Relaxed structures: Mo

The crystal structure of Mo was changed from bcc to P6/mmm, hcp or fcc. The composition was held, and the atoms and the lattice relaxed within each structure's symmetry.

Mo (P6/mmm), unstable to distortion according to a learned potential, relaxed in LDA (VASP):
{"group": "P6/mmm", "cell": {"a": 4.603, "c": 2.52}, "sites": [["Mo", "1a", 0, 0, 0], ["Mo", "2d", "1/3", "2/3", 0.5]]}

Mo (P63/mmc), unstable to distortion according to a learned potential, relaxed in LDA (VASP):
{"group": "P6_3/mmc", "cell": {"a": 2.722, "c": 4.791}, "sites": [["Mo", "2c", "1/3", "2/3", 0.25]]}
